Relaxed structures: Sc2Pt6B

In Sc2Pt6B, every Sc atom was replaced by Y or Zr. Each began in the structure of Sc2Pt6B, and the atoms and the lattice relaxed within its symmetry.

Sc2Pt6B (Fm-3m), relaxed in optB88-vdW (VASP):
{"group": "Fm-3m", "cell": {"a": 8.242}, "sites": [["B", "4a", 0, 0, 0], ["Pt", "24e", 0, 0, 0.2575], ["Sc", "8c", 0.25, 0.25, 0.25]]}

Sc2Pt6B (Fm-3m), relaxed in vdW-DF3-opt1 (Quantum ESPRESSO):
{"group": "Fm-3m", "cell": {"a": 8.156}, "sites": [["B", "4a", 0, 0, 0], ["Pt", "24e", 0, 0, 0.2576], ["Sc", "8c", 0.25, 0.25, 0.25]]}

Sc2Pt6B (Fm-3m), relaxed in AM05 (SIESTA):
{"group": "Fm-3m", "cell": {"a": 8.124}, "sites": [["B", "4a", 0, 0, 0], ["Pt", "24e", 0, 0, 0.258], ["Sc", "8c", 0.25, 0.25, 0.25]]}

Y2Pt6B (Fm-3m), relaxed in PBEsol (our DFT code):
{"group": "Fm-3m", "cell": {"a": 8.32}, "sites": [["B", "4a", 0, 0, 0], ["Pt", "24e", 0, 0, 0.2572], ["Y", "8c", 0.25, 0.25, 0.25]]}

Y2Pt6B (Fm-3m), relaxed in HSE06 (our DFT code):
{"group": "Fm-3m", "cell": {"a": 8.362}, "sites": [["B", "4a", 0, 0, 0], ["Pt", "24e", 0, 0, 0.2562], ["Y", "8c", 0.25, 0.25, 0.25]]}

Zr2Pt6B (Fm-3m), unstable to distortion according to a learned potential, relaxed in optB88-vdW (VASP):
{"group": "Fm-3m", "cell": {"a": 8.323}, "sites": [["B", "4a", 0, 0, 0], ["Pt", "24e", 0, 0, 0.2591], ["Zr", "8c", 0.25, 0.25, 0.25]]}

Zr2Pt6B (Fm-3m), unstable to distortion according to a learned potential, relaxed in vdW-DF3-opt1 (Quantum ESPRESSO):
{"group": "Fm-3m", "cell": {"a": 8.239}, "sites": [["B", "4a", 0, 0, 0], ["Pt", "24e", 0, 0, 0.2594], ["Zr", "8c", 0.25, 0.25, 0.25]]}

Zr2Pt6B (Fm-3m), unstable to distortion according to a learned potential, relaxed in HSE06 (our DFT code):
{"group": "Fm-3m", "cell": {"a": 8.247}, "sites": [["B", "4a", 0, 0, 0], ["Pt", "24e", 0, 0, 0.2579], ["Zr", "8c", 0.25, 0.25, 0.25]]}

Zr2Pt6B (Fm-3m), unstable to distortion according to a learned potential, relaxed in AM05 (SIESTA):
{"group": "Fm-3m", "cell": {"a": 8.199}, "sites": [["B", "4a", 0, 0, 0], ["Pt", "24e", 0, 0, 0.2599], ["Zr", "8c", 0.25, 0.25, 0.25]]}

Y2Pt6B (Fm-3m), held on the lattice of Sc2Pt6B, relaxed in r2SCAN (our DFT code):
{"group": "Fm-3m", "cell": {"a": 8.181}, "sites": [["B", "4a", 0, 0, 0], ["Pt", "24e", 0, 0, 0.2576], ["Y", "8c", 0.25, 0.25, 0.25]]}

Y2Pt6B (Fm-3m), held on the lattice of Sc2Pt6B, relaxed in PBEsol (our DFT code):
{"group": "Fm-3m", "cell": {"a": 8.134}, "sites": [["B", "4a", 0, 0, 0], ["Pt", "24e", 0, 0, 0.2579], ["Y", "8c", 0.25, 0.25, 0.25]]}

Y2Pt6B (Fm-3m), held on the lattice of Sc2Pt6B, relaxed in HSE06 (our DFT code):
{"group": "Fm-3m", "cell": {"a": 8.168}, "sites": [["B", "4a", 0, 0, 0], ["Pt", "24e", 0, 0, 0.2572], ["Y", "8c", 0.25, 0.25, 0.25]]}
